Relaxed structures: SrAuBi

Biaxial strain was applied to SrAuBi in the (10-10) plane. Positive strain is tensile. The atoms and the rest of the lattice relaxed, so that the only stress is the imposed one.

SrAuBi (P63/mmc), -1% biaxial strain in the (10-10) plane, relaxed in PBE (GPAW):
{"group": "Cmcm", "cell": {"a": 4.849, "b": 8.542, "c": 8.809}, "sites": [["Au", "4c", 0, 0.3359, 0.75], ["Bi", "4c", 0, 0.3329, 0.25], ["Sr", "4a", 0, 0, 0]]}

SrAuBi (P63/mmc), -0.5% biaxial strain in the (10-10) plane, relaxed in PBE (GPAW):
{"group": "Cmcm", "cell": {"a": 4.873, "b": 8.513, "c": 8.854}, "sites": [["Au", "4c", 0, 0.3346, 0.75], ["Bi", "4c", 0, 0.3331, 0.25], ["Sr", "4a", 0, 0, 0]]}

SrAuBi (P63/mmc), +0.5% biaxial strain in the (10-10) plane, relaxed in PBE (GPAW):
{"group": "Cmcm", "cell": {"a": 4.922, "b": 8.454, "c": 8.943}, "sites": [["Au", "4c", 0, 0.332, 0.75], ["Bi", "4c", 0, 0.3335, 0.25], ["Sr", "4a", 0, 0, 0]]}

SrAuBi (P63/mmc), +1% biaxial strain in the (10-10) plane, relaxed in PBE (GPAW):
{"group": "Cmcm", "cell": {"a": 4.947, "b": 8.426, "c": 8.987}, "sites": [["Au", "4c", 0, 0.3307, 0.75], ["Bi", "4c", 0, 0.3337, 0.25], ["Sr", "4a", 0, 0, 0]]}

SrAuBi (P63/mmc), +1% biaxial strain in the (10-10) plane, relaxed in r2SCAN (VASP):
{"group": "Cmcm", "cell": {"a": 4.902, "b": 8.351, "c": 8.925}, "sites": [["Au", "4c", 0, 0.3305, 0.75], ["Bi", "4c", 0, 0.334, 0.25], ["Sr", "4a", 0, 0, 0]]}

SrAuBi (P63/mmc), +1% biaxial strain in the (10-10) plane, other dimensions held, relaxed in PBE (GPAW):
{"group": "Cmcm", "cell": {"a": 4.947, "b": 8.483, "c": 8.987}, "sites": [["Au", "4c", 0, 0.3318, 0.75], ["Bi", "4c", 0, 0.3336, 0.25], ["Sr", "4a", 0, 0, 0]]}
